Crystal record: CrRu5Al4 (P4/mmm)

The starting structure is a calculated one from the Alexandria database (agm006113366).

How was it computed?
The geometry is from r2SCAN (our DFT code, 500 eV cutoff) under symmetry constraints. Single-point runs followed with the hybrid HSE06 (our DFT code). Values from PBEsol (our DFT code) follow a separate relaxation.

Computing times, on virtual CPUs of a shared AMD EPYC server
Method | k-points | One run
r2SCAN (our DFT code) | 11×11×2 | 91 s on 1 CPU
r2SCAN (VASP) | 11×11×2 | not given
PBEsol (our DFT code) | 11×11×2 | 46 s on 1 CPU
r2SCAN+rVV10 (our DFT code) | 11×11×2 | 47 s on 1 CPU
HSE06 (our DFT code) | 10×10×2 | 50 s on 8 CPUs
PBEsol+DMFT (w2dynamics) | 12×12×2 | not given
One run is the wall time to compute the 10-atom cell from scratch, at fixed geometry with those k-points, plus any analysis of its bands, orbitals and charges, which differs between methods. DMFT's k-points and times are for primitive cells, which can have fewer atoms, and one run covers its bands and all the iterations of its loop.

r2SCAN tends to overstate a metal's moments. HSE06 tends to make a metal's bands too wide and its moments too large, so a GGA is often nearer to measurement. Bulk CrRu5Al4 was computed with parallel spins. At its relaxed geometry under PBEsol, the lower of two antiparallel starts ends within 15 meV per magnetic atom, so the true order is left open. That test may not hold for r2SCAN, which finds much larger moments.

Where are the atoms?
data_CrRu5Al4
_symmetry_space_group_name_H-M 'P4/mmm'
_symmetry_Int_Tables_number 123
_cell_length_a 2.969
_cell_length_b 2.969
_cell_length_c 14.982
_cell_angle_alpha 90
_cell_angle_beta 90
_cell_angle_gamma 90
loop_
_atom_site_label
_atom_site_fract_x
_atom_site_fract_y
_atom_site_fract_z
Al1 0 0 0.2019
Al2 0 0 0.3999
Cr1 0 0 0
Ru1 0.5 0.5 0.5
Ru2 0.5 0.5 0.0983
Ru3 0.5 0.5 0.299

What does the calculation predict?
Formation energy (eV/atom): r2SCAN gives −0.574, PBEsol gives −0.503
Spin moment per atom (μB): r2SCAN gives 0.11, HSE06 gives 0.18, PBEsol gives 0.10
Volume per atom (Å³): r2SCAN gives 13.20, PBEsol gives 13.04
Bulk modulus (GPa): PBEsol gives 231

It has no band gap in r2SCAN, and the states at the Fermi level are mainly Ru d. It has none in HSE06 either. Dynamical mean-field theory (PBEsol+DMFT in w2dynamics; U = 4.5 eV and J = 0.7 eV on Cr d; U = 4.7 eV and J = 0.62 eV on Ru d) describes the paramagnet at 600 K. Such results depend on U and J. The paramagnet is a Fermi liquid. It has a mass enhancement of 1.4 and unscreened d moments of up to 1.0 μB.

What is known of its stability?
At 0 K, PBEsol finds no imaginary vibration at the zone centre.